Relaxed structures: Sn2CGe

Biaxial strain was applied to Sn2CGe in the (10-10) plane. Positive strain is tensile. Indices refer to the conventional cell of the ordered crystal (P63mc). The atoms and the rest of the lattice relaxed, so that the only stress is the imposed one.

Sn2CGe (P63mc), relaxed in r2SCAN+SOC (our DFT code):
{"group": "P6_3mc", "cell": {"a": 3.922, "c": 13.213}, "sites": [["C", "2b", "1/3", "2/3", 0.2502], ["Ge", "2a", 0, 0, 0.0043], ["Sn", "2a", 0, 0, 0.2035], ["Sn", "2b", "1/3", "2/3", 0.418]]}

Sn2CGe (P63mc), relaxed in HSEsol (our DFT code):
{"group": "P6_3mc", "cell": {"a": 3.876, "c": 13.087}, "sites": [["C", "2b", "1/3", "2/3", 0.2501], ["Ge", "2a", 0, 0, 0.0045], ["Sn", "2a", 0, 0, 0.2037], ["Sn", "2b", "1/3", "2/3", 0.4177]]}

Sn2CGe (P63mc), -1.2% biaxial strain in the (10-10) plane, relaxed in r2SCAN (our DFT code):
{"group": "Cmc2_1", "cell": {"a": 3.876, "b": 6.855, "c": 13.056}, "sites": [["C", "4a", 0, 0.3308, 0.7503], ["Ge", "4a", 0, 0.0006, 0.4958], ["Sn", "4a", 0, 0.0018, 0.2963], ["Sn", "4a", 0, 0.3305, 0.5815]]}

Sn2CGe (P63mc), -1.2% biaxial strain in the (10-10) plane, relaxed in PBEsol (our DFT code):
{"group": "Cmc2_1", "cell": {"a": 3.85, "b": 6.815, "c": 13.077}, "sites": [["C", "4a", 0, 0.3306, 0.751], ["Ge", "4a", 0, 0.0006, 0.4946], ["Sn", "4a", 0, 0.0015, 0.2953], ["Sn", "4a", 0, 0.3302, 0.583]]}

Sn2CGe (P63mc), -1.2% biaxial strain in the (10-10) plane, relaxed in r2SCAN+SOC (our DFT code):
{"group": "Cmc2_1", "cell": {"a": 3.875, "b": 6.853, "c": 13.055}, "sites": [["C", "4a", 0, 0.3306, 0.7503], ["Ge", "4a", 0, 0.0005, 0.4958], ["Sn", "4a", 0, 0.002, 0.2963], ["Sn", "4a", 0, 0.3303, 0.5815]]}

Sn2CGe (P63mc), -1.2% biaxial strain in the (10-10) plane, relaxed in HSE06 (our DFT code):
{"group": "Cmc2_1", "cell": {"a": 3.865, "b": 6.838, "c": 13.029}, "sites": [["C", "4a", 0, 0.3305, 0.7503], ["Ge", "4a", 0, 0.0007, 0.4959], ["Sn", "4a", 0, 0.0022, 0.296], ["Sn", "4a", 0, 0.3301, 0.5818]]}

Sn2CGe (P63mc), -2.4% biaxial strain in the (10-10) plane, relaxed in r2SCAN (our DFT code):
{"group": "Cmc2_1", "cell": {"a": 3.829, "b": 6.917, "c": 12.898}, "sites": [["C", "4a", 0, 0.3278, 0.751], ["Ge", "4a", 0, 0.0004, 0.4959], ["Sn", "4a", 0, 0.0041, 0.296], ["Sn", "4a", 0, 0.3268, 0.5811]]}

Sn2CGe (P63mc), -2.4% biaxial strain in the (10-10) plane, relaxed in PBEsol (our DFT code):
{"group": "Cmc2_1", "cell": {"a": 3.803, "b": 6.888, "c": 12.918}, "sites": [["C", "4a", 0, 0.3275, 0.7517], ["Ge", "4a", 0, 0.0006, 0.4948], ["Sn", "4a", 0, 0.0034, 0.2949], ["Sn", "4a", 0, 0.3261, 0.5826]]}

Sn2CGe (P63mc), -2.4% biaxial strain in the (10-10) plane, relaxed in r2SCAN+SOC (our DFT code):
{"group": "Cmc2_1", "cell": {"a": 3.828, "b": 6.915, "c": 12.897}, "sites": [["C", "4a", 0, 0.3279, 0.751], ["Ge", "4a", 0, 0.0005, 0.4959], ["Sn", "4a", 0, 0.0041, 0.296], ["Sn", "4a", 0, 0.3268, 0.5811]]}

Sn2CGe (P63mc), -2.4% biaxial strain in the (10-10) plane, relaxed in HSE06 (our DFT code):
{"group": "Cmc2_1", "cell": {"a": 3.818, "b": 6.901, "c": 12.871}, "sites": [["C", "4a", 0, 0.3274, 0.751], ["Ge", "4a", 0, 0.0004, 0.496], ["Sn", "4a", 0, 0.0046, 0.2957], ["Sn", "4a", 0, 0.3262, 0.5814]]}

Sn2CGe (P63mc), -3.6% biaxial strain in the (10-10) plane, relaxed in r2SCAN (our DFT code):
{"group": "Cmc2_1", "cell": {"a": 3.782, "b": 6.985, "c": 12.739}, "sites": [["C", "4a", 0, 0.3248, 0.7517], ["Ge", "4a", 0, 0.0003, 0.9961], ["Sn", "4a", 0, 0.0065, 0.2955], ["Sn", "4a", 0, 0.3225, 0.5807]]}

Sn2CGe (P63mc), -3.6% biaxial strain in the (10-10) plane, relaxed in PBEsol (our DFT code):
{"group": "Cmc2_1", "cell": {"a": 3.756, "b": 6.968, "c": 12.759}, "sites": [["C", "4a", 0, 0.3241, 0.7525], ["Ge", "4a", 0, 0.0001, 0.9949], ["Sn", "4a", 0, 0.0057, 0.2943], ["Sn", "4a", 0, 0.3213, 0.5823]]}

Sn2CGe (P63mc), -3.6% biaxial strain in the (10-10) plane, relaxed in r2SCAN+SOC (our DFT code):
{"group": "Cmc2_1", "cell": {"a": 3.781, "b": 6.983, "c": 12.738}, "sites": [["C", "4a", 0, 0.3248, 0.7517], ["Ge", "4a", 0, 0.0002, 0.996], ["Sn", "4a", 0, 0.0064, 0.2955], ["Sn", "4a", 0, 0.3226, 0.5807]]}

Sn2CGe (P63mc), -3.6% biaxial strain in the (10-10) plane, relaxed in HSE06 (our DFT code):
{"group": "Cmc2_1", "cell": {"a": 3.771, "b": 6.961, "c": 12.713}, "sites": [["C", "4a", 0, 0.3243, 0.7517], ["Ge", "4a", 0, 0.0005, 0.9961], ["Sn", "4a", 0, 0.0071, 0.2952], ["Sn", "4a", 0, 0.3222, 0.581]]}

Sn2CGe (P63mc), -3.6% biaxial strain in the (10-10) plane, relaxed in HSEsol (our DFT code):
{"group": "Cmc2_1", "cell": {"a": 3.737, "b": 6.903, "c": 12.613}, "sites": [["C", "4a", 0, 0.3241, 0.7519], ["Ge", "4a", 0, 0.0007, 0.9958], ["Sn", "4a", 0, 0.0066, 0.2953], ["Sn", "4a", 0, 0.3219, 0.581]]}

Sn2CGe (P63mc), -3.6% biaxial strain in the (10-10) plane, relaxed in LDA (CP2K):
{"group": "Cmc2_1", "cell": {"a": 3.709, "b": 6.842, "c": 12.506}, "sites": [["C", "4a", 0, 0.3259, 0.7513], ["Ge", "4a", 0, 0.0001, 0.9963], ["Sn", "4a", 0, 0.0052, 0.2962], ["Sn", "4a", 0, 0.323, 0.5802]]}

Sn2CGe (P63mc), -3.6% biaxial strain in the (10-10) plane, other dimensions held, relaxed in r2SCAN (our DFT code):
{"group": "Cmc2_1", "cell": {"a": 3.782, "b": 6.795, "c": 12.739}, "sites": [["C", "4a", 0, 0.328, 0.7517], ["Ge", "4a", 0, 0.0005, 0.9951], ["Sn", "4a", 0, 0.0033, 0.2958], ["Sn", "4a", 0, 0.3265, 0.5814]]}

Sn2CGe (P63mc), -3.6% biaxial strain in the (10-10) plane, other dimensions held, relaxed in PBEsol (our DFT code):
{"group": "Cmc2_1", "cell": {"a": 3.756, "b": 6.749, "c": 12.759}, "sites": [["C", "4a", 0, 0.3284, 0.7524], ["Ge", "4a", 0, 0.0005, 0.9938], ["Sn", "4a", 0, 0.0021, 0.2948], ["Sn", "4a", 0, 0.3262, 0.583]]}

Sn2CGe (P63mc), -3.6% biaxial strain in the (10-10) plane, other dimensions held, relaxed in r2SCAN+SOC (our DFT code):
{"group": "Cmc2_1", "cell": {"a": 3.781, "b": 6.793, "c": 12.738}, "sites": [["C", "4a", 0, 0.328, 0.7517], ["Ge", "4a", 0, 0.0004, 0.9951], ["Sn", "4a", 0, 0.0032, 0.2958], ["Sn", "4a", 0, 0.3265, 0.5814]]}

Sn2CGe (P63mc), -3.6% biaxial strain in the (10-10) plane, other dimensions held, relaxed in HSE06 (our DFT code):
{"group": "Cmc2_1", "cell": {"a": 3.771, "b": 6.775, "c": 12.713}, "sites": [["C", "4a", 0, 0.3278, 0.7517], ["Ge", "4a", 0, 0.0005, 0.9951], ["Sn", "4a", 0, 0.0035, 0.2955], ["Sn", "4a", 0, 0.3263, 0.5817]]}
